Crystal record: CsGeSeS2 (P1)

CsGeSeS2 was derived from CsSnS3 (P-1) by replacing 33.3% of the S by Te in an ordered pattern, then replacing Sn by Ge, then replacing Te by Se.

How was it computed?
r2SCAN: meta-GGA DFT (our DFT code), gave the structure
HSE06: hybrid DFT (VASP), at the r2SCAN geometry

Computing times, on virtual CPUs of a shared AMD EPYC server
Method | k-points | One run
r2SCAN (our DFT code) | 4×4×4 | 2.9 min on 1 CPU
r2SCAN+D3(BJ)-ATM (our DFT code) | 4×4×4 | 94 s on 1 CPU
HSE06 (VASP) | 2×2×2 | not given
DD-RSH-CAM (VASP) | 2×2×2 | not given
One run is the wall time to compute the 10-atom cell from scratch, at fixed geometry with those k-points, plus any analysis of its bands, orbitals and charges, which differs between methods. One run of DD-RSH-CAM (VASP) leaves out the run for its permittivity.

The formation energy's elemental references include the S8 molecule.

Where are the atoms?
data_CsGeSeS2
_symmetry_space_group_name_H-M 'P1'
_symmetry_Int_Tables_number 1
_cell_length_a 7.037
_cell_length_b 7.183
_cell_length_c 7.446
_cell_angle_alpha 68.07
_cell_angle_beta 87.81
_cell_angle_gamma 71.87
loop_
_atom_site_label
_atom_site_fract_x
_atom_site_fract_y
_atom_site_fract_z
S1 0.1111 0.3761 0.5643
S2 0.8913 0.6608 0.3966
Se1 0.2213 0.8211 0.6483
S3 0.772 0.1813 0.3857
Se2 0.2289 0.2426 0.1069
S4 0.7112 0.7716 0.8419
Ge1 0.0982 0.1701 0.3957
Ge2 0.8793 0.8393 0.5999
Cs1 0.364 0.6782 0.1891
Cs2 0.723 0.259 0.8716

What is known of its stability?
At 0 K, r2SCAN finds a vibration that is very soft or unstable, though PBEsol in our DFT code finds no imaginary vibration at the zone centre.

What does the calculation predict?
Method | Band gap (eV) | Formation energy (eV/atom) | Volume per atom (Å³)
r2SCAN | 2.03 | −0.783 | 33.05
HSE06 | 2.72 | n/a | n/a

In r2SCAN the valence edge is mainly S p and Se p; the conduction edge is mainly Ge s and Se p. The hybrid DD-RSH-CAM in the program VASP disagrees on the band gap, giving 3.69 eV. PBEsol in our DFT code disagrees on the volume per atom, giving 30.61 Å³. The machine-learned potential MACE-MPA-0 has no result, as it relaxes the crystal to another structure.